Trigonal LiBeP from first principles

The starting structure is a calculated one from the Alexandria database (agm002091516).

Structure relaxed by r2SCAN in the program VASP. Also run on that structure: the hybrid HSE06 (Quantum ESPRESSO).

Computing times, on virtual CPUs of a shared AMD EPYC server
Method | k-points | One run
r2SCAN (VASP) | 8×8×8 | not given
SCAN (GPAW) | 8×8×8 | 5.7 min on 2 CPUs
TASK (GPAW) | 8×8×8 | 2.2 min on 2 CPUs
HSE12s (VASP) | 5×5×5 | not given
HSE06 (Quantum ESPRESSO) | 5×5×5 | not given
One run is the wall time to compute the 6-atom cell from scratch, at fixed geometry with those k-points, plus any analysis of its bands, orbitals and charges, which differs between methods.

The HSE06 k-mesh misses a band edge, which was reached by a step of 0.39 eV along the r2SCAN bands. The formation energy's elemental references include orthorhombic P. For the thermal conductivity, force constants were fitted to randomly displaced supercells, with k-meshes of their own, for the phonons' Boltzmann equation with three-phonon, four-phonon and isotope scattering. The crystal is perfect, ordered and at its 0 K volume, and conduction and scattering by electrons are left out. With r2SCAN or PBEsol, half of about 90 measured crystals came within a fifth and nine in ten within a factor of 2, not counting the softest and most anharmonic, for which no value is given. Where no program gave Born charges under r2SCAN, PBEsol's were used, which in eleven tests changed a value by up to 4%. A learned potential lacks long-range dipole forces, and is typically 10 to 25% from DFT.

Method | Band gap (eV) | Formation energy (eV/atom) | Volume per atom (Å³) | Mean lattice thermal conductivity at 300 K (W/(m K))
r2SCAN | 1.39 | −0.634 | 13.31 | 15.24
HSE06 | 1.74 | n/a | n/a | n/a

In r2SCAN the gap is indirect; the valence edge is mainly P p; the conduction edge is mainly P s and Be p. The machine-learned potential PET-OMAD-S+D3(BJ) disagrees on the mean lattice thermal conductivity at 300 K, giving 21.04 W/(m K). LDA in the program GPAW disagrees on the band gap, giving 0.88 eV.

A sample of this composition has been made, with a cell that fits P4/nmm (quoted by Isikaku-Ironkwe, 2012).

At 0 K, PBEsol in the program Quantum ESPRESSO finds no imaginary vibration at the zone centre.

The crystal is trigonal, R-3m (No. 166, hexagonal axes), with a = 3.749 Å, c = 19.684 Å. Its sites are Li 6c (0, 0, 0.1268); Be 6c (0, 0, 0.3738); P 6c (0, 0, 0.2602).